Relaxed structures: Li3UO4

A uniaxial stress strained Li3UO4 along [100]. Positive strain is tensile. The atoms and the rest of the lattice relaxed, so that the only stress is the imposed one.

Li3UO4 (I4/mmm), spin-polarized, relaxed in OFR2 (VASP):
{"group": "I4/mmm", "cell": {"a": 4.442, "c": 8.341}, "sites": [["Li", "2a", 0, 0, 0], ["Li", "4d", 0, 0.5, 0.25], ["O", "4c", 0, 0.5, 0], ["O", "4e", 0, 0, 0.2592], ["U", "2b", 0, 0, 0.5]]}

Li3UO4 (I4/mmm), spin-polarized, relaxed in HISS (our DFT code):
{"group": "I4/mmm", "cell": {"a": 4.462, "c": 8.315}, "sites": [["Li", "2a", 0, 0, 0], ["Li", "4d", 0, 0.5, 0.25], ["O", "4c", 0, 0.5, 0], ["O", "4e", 0, 0, 0.2629], ["U", "2b", 0, 0, 0.5]]}

Li3UO4 (I4/mmm), +1% uniaxial strain along [100], spin-polarized, relaxed in PBEsol (our DFT code):
{"group": "Immm", "cell": {"a": 4.432, "b": 4.487, "c": 8.354}, "sites": [["Li", "2a", 0, 0, 0], ["Li", "4j", 0, 0.5, 0.2514], ["O", "2b", 0, 0.5, 0.5], ["O", "2d", 0, 0.5, 0], ["O", "4i", 0, 0, 0.2608], ["U", "2c", 0, 0, 0.5]]}

Li3UO4 (I4/mmm), +1% uniaxial strain along [100], spin-polarized, relaxed in r2SCAN (our DFT code):
{"group": "Immm", "cell": {"a": 4.456, "b": 4.511, "c": 8.348}, "sites": [["Li", "2a", 0, 0, 0], ["Li", "4j", 0, 0.5, 0.2515], ["O", "2b", 0, 0.5, 0.5], ["O", "2d", 0, 0.5, 0], ["O", "4i", 0, 0, 0.2602], ["U", "2c", 0, 0, 0.5]]}

Li3UO4 (I4/mmm), +1% uniaxial strain along [100], spin-polarized, relaxed in OFR2 (VASP):
{"group": "Immm", "cell": {"a": 4.429, "b": 4.487, "c": 8.318}, "sites": [["Li", "2a", 0, 0, 0], ["Li", "4j", 0, 0.5, 0.2519], ["O", "2b", 0, 0.5, 0.5], ["O", "2d", 0, 0.5, 0], ["O", "4i", 0, 0, 0.2589], ["U", "2c", 0, 0, 0.5]]}

Li3UO4 (I4/mmm), +1% uniaxial strain along [100], spin-polarized, relaxed in HISS (our DFT code):
{"group": "Immm", "cell": {"a": 4.452, "b": 4.507, "c": 8.288}, "sites": [["Li", "2a", 0, 0, 0], ["Li", "4j", 0, 0.5, 0.2515], ["O", "2b", 0, 0.5, 0.5], ["O", "2d", 0, 0.5, 0], ["O", "4i", 0, 0, 0.2626], ["U", "2c", 0, 0, 0.5]]}

Li3UO4 (I4/mmm), +2% uniaxial strain along [100], spin-polarized, relaxed in PBEsol (our DFT code):
{"group": "Immm", "cell": {"a": 4.423, "b": 4.531, "c": 8.334}, "sites": [["Li", "2a", 0, 0, 0], ["Li", "4j", 0, 0.5, 0.2528], ["O", "2b", 0, 0.5, 0.5], ["O", "2d", 0, 0.5, 0], ["O", "4i", 0, 0, 0.2606], ["U", "2c", 0, 0, 0.5]]}

Li3UO4 (I4/mmm), +2% uniaxial strain along [100], spin-polarized, relaxed in r2SCAN (our DFT code):
{"group": "Immm", "cell": {"a": 4.446, "b": 4.556, "c": 8.328}, "sites": [["Li", "2a", 0, 0, 0], ["Li", "4j", 0, 0.5, 0.2529], ["O", "2b", 0, 0.5, 0.5], ["O", "2d", 0, 0.5, 0], ["O", "4i", 0, 0, 0.26], ["U", "2c", 0, 0, 0.5]]}

Li3UO4 (I4/mmm), +2% uniaxial strain along [100], spin-polarized, relaxed in OFR2 (VASP):
{"group": "Immm", "cell": {"a": 4.422, "b": 4.531, "c": 8.297}, "sites": [["Li", "2a", 0, 0, 0], ["Li", "4j", 0, 0.5, 0.2522], ["O", "2b", 0, 0.5, 0.5], ["O", "2d", 0, 0.5, 0], ["O", "4i", 0, 0, 0.2587], ["U", "2c", 0, 0, 0.5]]}

Li3UO4 (I4/mmm), +2% uniaxial strain along [100], spin-polarized, relaxed in HISS (our DFT code):
{"group": "Immm", "cell": {"a": 4.443, "b": 4.552, "c": 8.266}, "sites": [["Li", "2a", 0, 0, 0], ["Li", "4j", 0, 0.5, 0.2529], ["O", "2b", 0, 0.5, 0.5], ["O", "2d", 0, 0.5, 0], ["O", "4i", 0, 0, 0.2624], ["U", "2c", 0, 0, 0.5]]}

Li3UO4 (I4/mmm), +3% uniaxial strain along [100], spin-polarized, relaxed in PBEsol (our DFT code):
{"group": "Immm", "cell": {"a": 4.414, "b": 4.576, "c": 8.315}, "sites": [["Li", "2a", 0, 0, 0], ["Li", "4j", 0, 0.5, 0.2541], ["O", "2b", 0, 0.5, 0.5], ["O", "2d", 0, 0.5, 0], ["O", "4i", 0, 0, 0.2604], ["U", "2c", 0, 0, 0.5]]}

Li3UO4 (I4/mmm), +3% uniaxial strain along [100], spin-polarized, relaxed in PBEsol+U (our DFT code):
{"group": "Immm", "cell": {"a": 4.444, "b": 4.605, "c": 8.303}, "sites": [["Li", "2a", 0, 0, 0], ["Li", "4j", 0, 0.5, 0.2541], ["O", "2b", 0, 0.5, 0.5], ["O", "2d", 0, 0.5, 0], ["O", "4i", 0, 0, 0.2594], ["U", "2c", 0, 0, 0.5]]}

Li3UO4 (I4/mmm), +3% uniaxial strain along [100], spin-polarized, relaxed in r2SCAN (our DFT code):
{"group": "Immm", "cell": {"a": 4.437, "b": 4.601, "c": 8.309}, "sites": [["Li", "2a", 0, 0, 0], ["Li", "4j", 0, 0.5, 0.2543], ["O", "2b", 0, 0.5, 0.5], ["O", "2d", 0, 0.5, 0], ["O", "4i", 0, 0, 0.2599], ["U", "2c", 0, 0, 0.5]]}

Li3UO4 (I4/mmm), +3% uniaxial strain along [100], spin-polarized, relaxed in OFR2 (VASP):
{"group": "Immm", "cell": {"a": 4.412, "b": 4.576, "c": 8.277}, "sites": [["Li", "2a", 0, 0, 0], ["Li", "4j", 0, 0.5, 0.2544], ["O", "2b", 0, 0.5, 0.5], ["O", "2d", 0, 0.5, 0], ["O", "4i", 0, 0, 0.2585], ["U", "2c", 0, 0, 0.5]]}

Li3UO4 (I4/mmm), +3% uniaxial strain along [100], spin-polarized, relaxed in HISS (our DFT code):
{"group": "Immm", "cell": {"a": 4.434, "b": 4.596, "c": 8.248}, "sites": [["Li", "2a", 0, 0, 0], ["Li", "4j", 0, 0.5, 0.2543], ["O", "2b", 0, 0.5, 0.5], ["O", "2d", 0, 0.5, 0], ["O", "4i", 0, 0, 0.2623], ["U", "2c", 0, 0, 0.5]]}

Li3UO4 (I4/mmm), +3% uniaxial strain along [100], other dimensions held, spin-polarized, relaxed in PBEsol (our DFT code):
{"group": "Immm", "cell": {"a": 4.442, "b": 4.576, "c": 8.377}, "sites": [["Li", "2a", 0, 0, 0], ["Li", "4j", 0, 0.5, 0.2535], ["O", "2b", 0, 0.5, 0.5], ["O", "2d", 0, 0.5, 0], ["O", "4i", 0, 0, 0.2622], ["U", "2c", 0, 0, 0.5]]}

Li3UO4 (I4/mmm), +3% uniaxial strain along [100], other dimensions held, spin-polarized, relaxed in r2SCAN (our DFT code):
{"group": "Immm", "cell": {"a": 4.467, "b": 4.601, "c": 8.371}, "sites": [["Li", "2a", 0, 0, 0], ["Li", "4j", 0, 0.5, 0.2536], ["O", "2b", 0, 0.5, 0.5], ["O", "2d", 0, 0.5, 0], ["O", "4i", 0, 0, 0.2616], ["U", "2c", 0, 0, 0.5]]}

Li3UO4 (I4/mmm), +3% uniaxial strain along [100], other dimensions held, spin-polarized, relaxed in OFR2 (VASP):
{"group": "Immm", "cell": {"a": 4.442, "b": 4.576, "c": 8.341}, "sites": [["Li", "2a", 0, 0, 0], ["Li", "4j", 0, 0.5, 0.2525], ["O", "2b", 0, 0.5, 0.5], ["O", "2d", 0, 0.5, 0], ["O", "4i", 0, 0, 0.2603], ["U", "2c", 0, 0, 0.5]]}

Li3UO4 (I4/mmm), +3% uniaxial strain along [100], other dimensions held, spin-polarized, relaxed in HISS (our DFT code):
{"group": "Immm", "cell": {"a": 4.463, "b": 4.596, "c": 8.312}, "sites": [["Li", "2a", 0, 0, 0], ["Li", "4j", 0, 0.5, 0.2536], ["O", "2b", 0, 0.5, 0.5], ["O", "2d", 0, 0.5, 0], ["O", "4i", 0, 0, 0.2642], ["U", "2c", 0, 0, 0.5]]}
